Computed properties of Ti3CoSi8 (Pm-3m)

This crystal was derived from NiSi2 (Fm-3m) by replacing 25% of the Ni by Co in an ordered pattern, then replacing Ni by Ti.

Method
PBE: plane-wave DFT (VASP), gave the structure
PET-OMat-S: machine-learned potential, relaxed for itself

Computing times, on virtual CPUs of a shared server
Method | k-points | One run
PBE (VASP) | 6×6×6 | 3.2 min on 1 CPU
r2SCAN (VASP) | 6×6×6 | 6.8 min on 2 CPUs
PET-OMat-S | n/a | under 1 s on 1 CPU
One run is the wall time to compute the 12-atom cell from scratch, at fixed geometry with those k-points, plus any analysis of its bands, orbitals and charges, which differs between methods.

A machine-learned potential finds that this structure, once disturbed, distorts and gains at least 152 meV per atom. The density of states is a broadened average over interpolated bands, and can be 20% or more from the value at the Fermi level itself. The properties listed below are for a state with no moment on Co.

Properties
Formation energy (eV/atom): PBE gives −0.129, PET-OMat-S gives −0.136
Volume per atom (Å³): PBE gives 16.60, PET-OMat-S gives 16.41
Bulk modulus (GPa): PET-OMat-S gives 105
Density of states within 0.4 eV of E_F (states/eV per atom): PBE gives 0.66

It has no band gap in PBE.

Stability
At 0 K, PET-OMat-S finds it unstable, with imaginary vibration at the zone centre (down to 74i cm⁻¹).

Structure
{"space_group": "Pm-3m (No. 221)", "abc_angstrom": [5.84, 5.84, 5.84], "angles": [90, 90, 90], "sites": [["Si", "8g", 0.2214, 0.2214, 0.2214], ["Co", "1a", 0, 0, 0], ["Ti", "3c", 0, 0.5, 0.5]]}